Relaxed structures: CaB2SnO6

In CaB2SnO6, one Sn atom in 4 was replaced by Al, Ga or Sb. All runs used one cell of 40 atoms, in which the atoms and the lattice relaxed.

Al substituting for Sn in CaB2SnO6 (R-3), 1 in 4, spin-polarized, relaxed in PBE (VASP):
{"group": "R-3", "cell": {"a": 9.761, "c": 16.268}, "sites": [["Al", "3b", 0, 0, 0.5], ["B", "6c", 0, 0, 0.2399], ["B", "18f", 0.0078, 0.5037, 0.2378], ["Ca", "3a", 0, 0, 0], ["Ca", "9e", 0, 0.5, 0], ["O", "18f", 0.0127, 0.1475, 0.7578], ["O", "18f", 0.0137, 0.6482, 0.7567], ["O", "18f", 0.0217, 0.2051, 0.0912], ["O", "18f", 0.0329, 0.856, 0.5701], ["Sn", "9d", 0, 0.5, 0.5]]}

Ga substituting for Sn in CaB2SnO6 (R-3), 1 in 4, spin-polarized, relaxed in PBE (VASP):
{"group": "R-3", "cell": {"a": 9.789, "c": 16.328}, "sites": [["B", "6c", 0, 0, 0.2396], ["B", "18f", 0.0049, 0.5025, 0.2384], ["Ca", "3a", 0, 0, 0], ["Ca", "9e", 0, 0.5, 0], ["Ga", "3b", 0, 0, 0.5], ["O", "18f", 0.0134, 0.1476, 0.758], ["O", "18f", 0.0135, 0.6476, 0.7574], ["O", "18f", 0.0208, 0.2023, 0.0914], ["O", "18f", 0.0319, 0.8501, 0.5729], ["Sn", "9d", 0, 0.5, 0.5]]}

Sb substituting for Sn in CaB2SnO6 (R-3), 1 in 4, spin-polarized, relaxed in PBE (VASP):
{"group": "R-3", "cell": {"a": 9.867, "c": 16.432}, "sites": [["B", "6c", 0, 0, 0.2387], ["B", "18f", 0.0029, 0.5014, 0.7597], ["Ca", "3a", 0, 0, 0], ["Ca", "9e", 0, 0.5, 0], ["O", "18f", 0.0139, 0.1471, 0.7585], ["O", "18f", 0.0141, 0.6472, 0.7586], ["O", "18f", 0.0184, 0.1972, 0.0917], ["O", "18f", 0.0342, 0.8443, 0.5785], ["Sb", "3b", 0, 0, 0.5], ["Sn", "9d", 0, 0.5, 0.5]]}
